Relaxed structures: Sn3Si2

One point defect at a time was put into Sn3Si2: Si vacancy (site 2 of 4); Sn vacancy (site 1 of 6); Sn vacancy (site 5 of 6). The perfect cell has 30 atoms. Its lattice was held, and the atoms relaxed.

Sn3Si2 (Cm), relaxed in r2SCAN (our DFT code):
{"group": "Cm", "cell": {"a": 7.481, "b": 4.319, "c": 17.993, "beta": 97.97}, "sites": [["Si", "2a", 0.0514, 0.5, 0.6543], ["Si", "2a", 0.1533, 0, 0.4599], ["Si", "2a", 0.3484, 0, 0.045], ["Si", "2a", 0.3968, 0.5, 0.6903], ["Sn", "2a", 0.0025, 0.5, 0.5073], ["Sn", "2a", 0.1048, 0, 0.3145], ["Sn", "2a", 0.1975, 0.5, 0.0923], ["Sn", "2a", 0.2502, 0.5, 0.2508], ["Sn", "2a", 0.2999, 0, 0.8996], ["Sn", "2a", 0.4453, 0.5, 0.836]]}

Sn3Si2 (Cm), relaxed in PBEsol (our DFT code):
{"group": "Cm", "cell": {"a": 7.437, "b": 4.294, "c": 17.967, "beta": 97.93}, "sites": [["Si", "2a", 0.1036, 0, 0.3109], ["Si", "2a", 0.1517, 0.5, 0.9551], ["Si", "2a", 0.3464, 0.5, 0.5394], ["Si", "2a", 0.4484, 0, 0.3451], ["Sn", "2a", 0.0552, 0, 0.1654], ["Sn", "2a", 0.2001, 0.5, 0.1002], ["Sn", "2a", 0.2499, 0, 0.7496], ["Sn", "2a", 0.3026, 0, 0.9078], ["Sn", "2a", 0.3949, 0.5, 0.6845], ["Sn", "2a", 0.4973, 0, 0.4919]]}

Sn3Si2 (Cm), relaxed in LDA (CP2K):
{"group": "Cm", "cell": {"a": 7.347, "b": 4.242, "c": 17.628, "beta": 97.99}, "sites": [["Si", "2a", 0.1032, 0, 0.3097], ["Si", "2a", 0.1517, 0.5, 0.9548], ["Si", "2a", 0.3469, 0.5, 0.5404], ["Si", "2a", 0.4485, 0, 0.3454], ["Sn", "2a", 0.0544, 0, 0.1632], ["Sn", "2a", 0.2002, 0.5, 0.1009], ["Sn", "2a", 0.2496, 0, 0.749], ["Sn", "2a", 0.3025, 0, 0.9072], ["Sn", "2a", 0.3955, 0.5, 0.6866], ["Sn", "2a", 0.4976, 0, 0.4928]]}

A neutral Si vacancy (site 2 of 4) in Sn3Si2 (Cm), 30-atom cell, relaxed in r2SCAN (our DFT code):
29
Lattice="6.4791 3.7407 0 -6.4791 3.7407 0 -2.1597 1.2469 17.8197" pbc="T T T"
Si -4.314 2.496 0.717
Si 0.001 2.488 0.717
Si -2.162 6.236 0.753
Sn -2.159 1.259 1.632
Sn -4.33 4.981 1.632
Sn 0.013 4.98 1.617
Sn -2.16 1.288 4.522
Sn -4.355 4.967 4.522
Sn 0.035 4.968 4.512
Sn 2.215 3.709 5.795
Sn -2.158 3.812 5.797
Sn -0.061 7.444 5.797
Si 2.297 3.662 8.413
Si -2.162 3.904 8.414
Si -0.143 7.402 8.414
Sn -4.322 2.496 8.999
Sn -0.003 2.496 8.999
Sn -2.165 6.238 10.106
Si -4.319 2.494 11.606
Si 0 2.493 11.606
Si -2.161 1.379 12.016
Si -4.435 4.923 12.016
Si 0.119 4.919 12.02
Sn -4.291 5.008 14.631
Sn -0.017 4.997 14.634
Sn 4.316 4.953 14.631
Sn -6.469 3.745 15.905
Sn -2.158 3.73 15.905
Sn 2.155 3.744 15.932

A neutral Si vacancy (site 2 of 4) in Sn3Si2 (Cm), 30-atom cell, relaxed in PBEsol (our DFT code):
29
Lattice="6.441 3.7187 0 -6.441 3.7187 0 -2.147 1.2396 17.7953" pbc="T T T"
Si -4.287 2.482 0.706
Si 0.001 2.472 0.706
Si -2.152 6.2 0.748
Sn -2.146 1.254 1.631
Sn -4.306 4.95 1.631
Sn 0.014 4.95 1.611
Sn -2.148 1.283 4.517
Sn -4.332 4.937 4.517
Sn 0.037 4.937 4.502
Sn 2.205 3.685 5.826
Sn -2.144 3.796 5.826
Sn -0.065 7.396 5.826
Si 2.338 3.609 8.44
Si -2.148 3.943 8.44
Si -0.194 7.326 8.44
Sn -4.295 2.481 8.946
Sn -0.002 2.479 8.946
Sn -2.149 6.199 10.291
Si -4.294 2.48 11.563
Si 0 2.478 11.563
Si -2.149 1.345 11.954
Si -4.386 4.908 11.954
Si 0.094 4.904 11.957
Sn 4.288 4.92 14.576
Sn -4.264 4.983 14.576
Sn -0.018 4.968 14.579
Sn -6.428 3.725 15.874
Sn -2.146 3.704 15.874
Sn 2.137 3.724 15.907

A neutral Si vacancy (site 2 of 4) in Sn3Si2 (Cm), 30-atom cell, relaxed in LDA (CP2K):
29
Lattice="6.3627 3.6735 0 -6.3627 3.6735 0 -2.1209 1.2245 17.4575" pbc="T T T"
Si 0.001 2.442 0.701
Si -4.235 2.452 0.701
Si -2.125 6.125 0.739
Sn -2.12 1.238 1.606
Sn -4.253 4.89 1.606
Sn 0.013 4.89 1.586
Sn -2.122 1.263 4.434
Sn -4.275 4.88 4.434
Sn 0.032 4.88 4.421
Sn 2.177 3.641 5.663
Sn -2.119 3.746 5.662
Sn -0.062 7.309 5.662
Si 2.294 3.573 8.247
Si -2.121 3.877 8.247
Si -0.177 7.246 8.247
Sn -0.002 2.449 8.775
Sn -4.243 2.451 8.775
Sn -2.123 6.124 10.093
Si -4.241 2.45 11.34
Si 0 2.448 11.34
Si -2.123 1.318 11.761
Si 0.084 4.849 11.763
Si -4.324 4.853 11.761
Sn -4.207 4.923 14.348
Sn 4.237 4.855 14.348
Sn -0.025 4.913 14.35
Sn -6.346 3.682 15.565
Sn -2.12 3.654 15.565
Sn 2.107 3.682 15.593

A neutral Sn vacancy (site 1 of 6) in Sn3Si2 (Cm), 30-atom cell, relaxed in r2SCAN (our DFT code):
29
Lattice="6.4791 3.7407 0 -6.4791 3.7407 0 -2.1597 1.2469 17.8197" pbc="T T T"
Si -0.004 2.496 0.39
Si -2.161 6.238 0.756
Si 2.156 6.234 0.756
Sn -2.089 1.293 1.509
Sn -0.005 4.903 1.509
Sn -4.395 5.031 1.504
Sn -2.155 1.261 4.384
Sn -4.32 4.988 4.381
Sn -0.009 4.976 4.384
Sn -2.165 3.744 5.64
Sn 2.16 3.743 5.606
Sn -0.002 7.48 5.606
Si 2.162 3.741 8.214
Si 0.001 7.479 8.214
Si -2.16 3.741 8.254
Sn 0.014 2.486 9.092
Sn -2.159 6.249 9.096
Sn 2.147 6.226 9.096
Si 0.005 2.491 11.735
Si -2.157 6.236 11.739
Si 2.16 6.232 11.739
Si -2.156 1.289 12.409
Si -4.28 4.965 12.411
Si -0.034 4.964 12.409
Sn -2.15 1.805 15.05
Sn -0.478 4.7 15.05
Sn -3.844 4.713 15.055
Sn 2.165 3.746 15.956
Sn -0.002 7.474 15.956

A neutral Sn vacancy (site 1 of 6) in Sn3Si2 (Cm), 30-atom cell, relaxed in PBEsol (our DFT code):
29
Lattice="6.441 3.7187 0 -6.441 3.7187 0 -2.147 1.2396 17.7953" pbc="T T T"
Si -0.006 2.483 0.231
Si -2.151 6.204 0.742
Si 2.14 6.198 0.742
Sn -2.054 1.303 1.463
Sn -0.008 4.846 1.463
Sn -4.396 5.017 1.457
Sn -2.133 1.26 4.343
Sn -0.011 4.936 4.343
Sn -4.302 4.963 4.339
Sn -2.16 3.726 5.646
Sn 2.155 3.725 5.608
Sn -0.002 7.428 5.608
Si 2.153 3.719 8.216
Si 0.002 7.432 8.216
Si -2.148 3.719 8.262
Sn 0.017 2.469 9.105
Sn -2.145 6.213 9.115
Sn 2.135 6.188 9.115
Si 0.007 2.475 11.752
Si -2.144 6.201 11.759
Si 2.146 6.193 11.759
Si -2.143 1.278 12.419
Si -4.257 4.937 12.422
Si -0.031 4.936 12.419
Sn -2.137 1.83 15.059
Sn -3.788 4.666 15.067
Sn -0.507 4.655 15.059
Sn 2.152 3.725 15.923
Sn -0.002 7.43 15.923

A neutral Sn vacancy (site 1 of 6) in Sn3Si2 (Cm), 30-atom cell, relaxed in LDA (CP2K):
29
Lattice="6.3627 3.6735 0 -6.3627 3.6735 0 -2.1209 1.2245 17.4575" pbc="T T T"
Si -0.007 2.453 0.324
Si -2.124 6.127 0.737
Si 2.115 6.122 0.737
Sn -2.05 1.273 1.473
Sn -0.006 4.813 1.473
Sn -4.32 4.943 1.466
Sn -2.11 1.239 4.289
Sn -4.246 4.901 4.284
Sn -0.007 4.881 4.289
Sn -2.128 3.677 5.495
Sn 2.125 3.676 5.462
Sn 0 7.342 5.462
Si 2.124 3.675 8.036
Si 0.001 7.343 8.036
Si -2.123 3.675 8.077
Sn 0.015 2.441 8.906
Sn -2.121 6.138 8.914
Sn 2.108 6.115 8.914
Si 0.006 2.445 11.511
Si -2.119 6.126 11.516
Si 2.119 6.119 11.516
Si -2.118 1.264 12.179
Si -4.204 4.876 12.185
Si -0.033 4.875 12.179
Sn -2.111 1.775 14.783
Sn -3.769 4.625 14.795
Sn -0.471 4.614 14.783
Sn 2.127 3.68 15.62
Sn -0.003 7.339 15.62

A neutral Sn vacancy (site 5 of 6) in Sn3Si2 (Cm), 30-atom cell, relaxed in r2SCAN (our DFT code):
29
Lattice="6.4791 3.7407 0 -6.4791 3.7407 0 -2.1597 1.2469 17.8197" pbc="T T T"
Si -4.312 2.547 0.9
Si 0.053 2.463 0.904
Si -2.203 6.202 0.9
Sn 0.006 4.986 1.691
Sn 4.323 4.983 1.691
Sn -4.312 4.984 2.001
Sn 0.002 4.997 4.563
Sn 4.312 4.981 4.563
Sn 2.148 3.195 5.477
Sn -6.012 4.024 5.477
Sn -2.624 4.009 5.469
Si 2.156 3.715 8.093
Si -6.459 3.757 8.093
Si -2.185 3.755 8.089
Sn -0.007 2.498 8.969
Sn -2.159 6.238 8.966
Sn 2.157 6.233 8.966
Si -0.017 2.504 11.613
Si -2.146 6.244 11.61
Si 2.158 6.218 11.61
Si -4.32 4.988 12.25
Si -0.001 4.99 12.279
Si 4.317 4.988 12.279
Sn -4.311 4.983 14.875
Sn 0.001 4.993 14.898
Sn 4.315 4.984 14.898
Sn -2.153 3.737 16.118
Sn 2.15 3.729 16.115
Sn -6.474 3.755 16.115

A neutral Sn vacancy (site 5 of 6) in Sn3Si2 (Cm), 30-atom cell, relaxed in PBEsol (our DFT code):
29
Lattice="6.441 3.7187 0 -6.441 3.7187 0 -2.147 1.2396 17.7953" pbc="T T T"
Si 0.072 2.438 0.933
Si -4.288 2.558 0.93
Si -2.212 6.153 0.93
Sn 0.005 4.958 1.702
Sn 4.297 4.954 1.702
Sn -4.29 4.956 2.113
Sn 0.003 4.965 4.568
Sn 4.289 4.953 4.568
Sn 2.139 3.138 5.442
Sn -5.942 4.016 5.442
Sn -2.644 4.005 5.436
Si -6.423 3.733 8.053
Si -2.168 3.731 8.05
Si 2.144 3.696 8.053
Sn -0.004 2.481 8.942
Sn -2.148 6.2 8.937
Sn 2.145 6.198 8.937
Si -0.017 2.489 11.586
Si -2.134 6.207 11.581
Si 2.145 6.181 11.581
Si -4.294 4.958 12.213
Si -0.001 4.962 12.245
Si 4.29 4.958 12.245
Sn -4.281 4.951 14.84
Sn 0.001 4.971 14.866
Sn 4.284 4.951 14.866
Sn -6.435 3.741 16.122
Sn -2.136 3.712 16.124
Sn 2.131 3.703 16.122

A neutral Sn vacancy (site 5 of 6) in Sn3Si2 (Cm), 30-atom cell, relaxed in LDA (CP2K):
29
Lattice="6.3627 3.6735 0 -6.3627 3.6735 0 -2.1209 1.2245 17.4575" pbc="T T T"
Si 0.053 2.419 0.908
Si -4.236 2.503 0.902
Si -2.165 6.09 0.902
Sn 0.005 4.898 1.68
Sn 4.245 4.894 1.68
Sn -4.235 4.894 1.996
Sn 0.001 4.906 4.479
Sn 4.235 4.893 4.479
Sn 2.11 3.132 5.322
Sn -2.586 3.942 5.313
Sn -5.899 3.953 5.322
Si 2.117 3.648 7.902
Si -6.342 3.69 7.902
Si -2.147 3.688 7.897
Sn -0.006 2.453 8.772
Sn -2.121 6.125 8.768
Sn 2.119 6.121 8.768
Si -0.016 2.458 11.376
Si -2.107 6.131 11.37
Si 2.12 6.107 11.37
Si -4.24 4.897 12.007
Si -0.001 4.901 12.038
Si 4.239 4.897 12.038
Sn -4.231 4.892 14.598
Sn 0.001 4.906 14.62
Sn 4.236 4.893 14.62
Sn -6.357 3.692 15.789
Sn -2.109 3.666 15.792
Sn 2.108 3.659 15.789
